Relaxed structures: MgPtGa

Superlattices of MgPtGa and MgPtAl were built with (0001) interfaces. Each has n planes of Ga and then n of Al, and n was varied. Each stands free: its atoms and lattice relaxed, so the two kinds of layer share one in-plane lattice. The two pure crystals are given unstrained, in the same structure.

MgPtGa (P63/mmc), unstable to distortion according to a learned potential, relaxed in BEEF-vdW (VASP):
{"group": "P6_3/mmc", "cell": {"a": 4.436, "c": 5.943}, "sites": [["Ga", "2d", "1/3", "2/3", 0.75], ["Mg", "2a", 0, 0, 0], ["Pt", "2c", "1/3", "2/3", 0.25]]}

MgPtGa (P63/mmc), unstable to distortion according to a learned potential, relaxed in revTPSS (VASP):
{"group": "P6_3/mmc", "cell": {"a": 4.38, "c": 5.759}, "sites": [["Ga", "2d", "1/3", "2/3", 0.75], ["Mg", "2a", 0, 0, 0], ["Pt", "2c", "1/3", "2/3", 0.25]]}

Mg2Pt2AlGa (P-6m2), 1 + 1 superlattice, unstable to distortion according to a learned potential, relaxed in PBEsol (Quantum ESPRESSO):
{"group": "P-6m2", "cell": {"a": 4.378, "c": 5.749}, "sites": [["Al", "1b", 0, 0, 0.5], ["Ga", "1c", "1/3", "2/3", 0], ["Mg", "2i", "2/3", "1/3", 0.2487], ["Pt", "1a", 0, 0, 0], ["Pt", "1d", "1/3", "2/3", 0.5]]}

Mg2Pt2AlGa (P-6m2), 1 + 1 superlattice, unstable to distortion according to a learned potential, relaxed in BEEF-vdW (VASP):
{"group": "P-6m2", "cell": {"a": 4.44, "c": 5.864}, "sites": [["Al", "1b", 0, 0, 0.5], ["Ga", "1c", "1/3", "2/3", 0], ["Mg", "2i", "2/3", "1/3", 0.2494], ["Pt", "1a", 0, 0, 0], ["Pt", "1d", "1/3", "2/3", 0.5]]}

Mg2Pt2AlGa (P-6m2), 1 + 1 superlattice, unstable to distortion according to a learned potential, relaxed in revTPSS (VASP):
{"group": "P-6m2", "cell": {"a": 4.393, "c": 5.717}, "sites": [["Al", "1b", 0, 0, 0.5], ["Ga", "1c", "1/3", "2/3", 0], ["Mg", "2i", "2/3", "1/3", 0.2485], ["Pt", "1a", 0, 0, 0], ["Pt", "1d", "1/3", "2/3", 0.5]]}

Mg2Pt2AlGa (P-3m1), 2 + 2 superlattice, unstable to distortion according to a learned potential, relaxed in PBEsol (Quantum ESPRESSO):
{"group": "P-3m1", "cell": {"a": 4.388, "c": 11.416}, "sites": [["Al", "2d", "1/3", "2/3", 0.3755], ["Ga", "2d", "1/3", "2/3", 0.8736], ["Mg", "1a", 0, 0, 0], ["Mg", "1b", 0, 0, 0.5], ["Mg", "2c", 0, 0, 0.2497], ["Pt", "2d", "1/3", "2/3", 0.1299], ["Pt", "2d", "1/3", "2/3", 0.6199]]}

Mg2Pt2AlGa (P-3m1), 2 + 2 superlattice, unstable to distortion according to a learned potential, relaxed in BEEF-vdW (VASP):
{"group": "P-3m1", "cell": {"a": 4.451, "c": 11.639}, "sites": [["Al", "2d", "1/3", "2/3", 0.3757], ["Ga", "2d", "1/3", "2/3", 0.8732], ["Mg", "1a", 0, 0, 0], ["Mg", "1b", 0, 0, 0.5], ["Mg", "2c", 0, 0, 0.2507], ["Pt", "2d", "1/3", "2/3", 0.1321], ["Pt", "2d", "1/3", "2/3", 0.6182]]}

Mg2Pt2AlGa (P-3m1), 2 + 2 superlattice, unstable to distortion according to a learned potential, relaxed in revTPSS (VASP):
{"group": "P-3m1", "cell": {"a": 4.4, "c": 11.372}, "sites": [["Al", "2d", "1/3", "2/3", 0.3757], ["Ga", "2d", "1/3", "2/3", 0.8746], ["Mg", "1a", 0, 0, 0], ["Mg", "1b", 0, 0, 0.5], ["Mg", "2c", 0, 0, 0.2495], ["Pt", "2d", "1/3", "2/3", 0.129], ["Pt", "2d", "1/3", "2/3", 0.6209]]}

MgPtAl (P63/mmc), unstable to distortion according to a learned potential, relaxed in PBEsol (Quantum ESPRESSO):
{"group": "P6_3/mmc", "cell": {"a": 4.394, "c": 5.682}, "sites": [["Al", "2d", "1/3", "2/3", 0.75], ["Mg", "2a", 0, 0, 0], ["Pt", "2c", "1/3", "2/3", 0.25]]}

MgPtAl (P63/mmc), unstable to distortion according to a learned potential, relaxed in BEEF-vdW (VASP):
{"group": "P6_3/mmc", "cell": {"a": 4.445, "c": 5.774}, "sites": [["Al", "2d", "1/3", "2/3", 0.75], ["Mg", "2a", 0, 0, 0], ["Pt", "2c", "1/3", "2/3", 0.25]]}

MgPtAl (P63/mmc), unstable to distortion according to a learned potential, relaxed in revTPSS (VASP):
{"group": "P6_3/mmc", "cell": {"a": 4.407, "c": 5.665}, "sites": [["Al", "2d", "1/3", "2/3", 0.75], ["Mg", "2a", 0, 0, 0], ["Pt", "2c", "1/3", "2/3", 0.25]]}
